Relaxed structures: Ta2CuAl

In Ta2CuAl, every Cu atom was replaced by Co, Ag or Ir. Each began in the structure of Ta2CuAl, and the atoms and the lattice relaxed within its symmetry.

Ta2IrAl (Pmmm), held on the lattice of Ta2CuAl, relaxed in PBEsol (VASP):
{"group": "Pmmm", "cell": {"a": 2.814, "b": 3.976, "c": 5.532}, "sites": [["Al", "1a", 0, 0, 0], ["Ir", "1c", 0, 0, 0.5], ["Ta", "2t", 0.5, 0.5, 0.2529]]}
